Trigonal Be2Cd3STe4 from first principles

Be2Cd3STe4 was built from Mg2Cd3STe4 (R3m; itself made from Cd5STe4 by substitution) by replacing Mg by Be.

We optimised the atoms and lattice with plane-wave HSE06 in our DFT code, keeping the symmetry. We then ran G0W0@r2SCAN (VASP) on the result.

Computing times, on virtual CPUs of a shared AMD EPYC server
Method | k-points | One run
HSE06 (our DFT code) | 4×4×4 | 98 s on 4 CPUs
r2SCAN (our DFT code) | 6×6×6 | 95 s on 1 CPU
rMS-RPBEl (VASP) | 6×6×6 | not given
DSH (our DFT code) | 3×3×3 | 70 s on 2 CPUs
G0W0@r2SCAN (VASP) | 3×3×3 | not given
One run is the wall time to compute the 10-atom cell from scratch, at fixed geometry with those k-points, plus any analysis of its bands, orbitals and charges, which differs between methods. One run of DSH (our DFT code) leaves out the run for its permittivity. Semilocal runs correct the energies, forces and stresses of HSE06 (our DFT code) for a coarse k-mesh, and a single run's time leaves them out.

A machine-learned potential finds that this structure, once disturbed, distorts and gains at least 95 meV per atom. The G0W0@r2SCAN gap is rough, as its basis and k-mesh aren't fully converged. Spin-orbit coupling is left out of the properties listed below, though the crystal holds Te. The formation energy's elemental references include the S8 molecule. The HSE06 k-mesh is coarse, which can put its gap about 0.05 eV off.

data_Be2Cd3STe4
_symmetry_space_group_name_H-M 'R3m'
_symmetry_Int_Tables_number 160
_cell_length_a 4.265
_cell_length_b 4.265
_cell_length_c 53.696
_cell_angle_alpha 90
_cell_angle_beta 90
_cell_angle_gamma 120
loop_
_atom_site_label
_atom_site_fract_x
_atom_site_fract_y
_atom_site_fract_z
Be1 0 0 0.6047
Be2 0 0 0.3963
S1 0 0 0.9479
Cd1 0 0 0.9947
Cd2 0 0 0.2039
Cd3 0 0 0.7953
Te1 0 0 0.5603
Te2 0 0 0.1522
Te3 0 0 0.7432
Te4 0 0 0.3514

At 0 K, HSE06 finds it unstable, with imaginary vibration at the zone centre (down to 151i cm⁻¹).

Band gap (eV): HSE06 gives 1.37, G0W0@r2SCAN gives 1.48
Formation energy (eV/atom): HSE06 gives −0.431
Volume per atom (Å³): HSE06 gives 28.20

In HSE06 the gap is direct. PBEsol in our DFT code disagrees on the band gap, giving 0.56 eV. AM05 in the program VASP disagrees on the band gap, giving 0.63 eV. mBJ in the program VASP has no result, as it failed a test of convergence.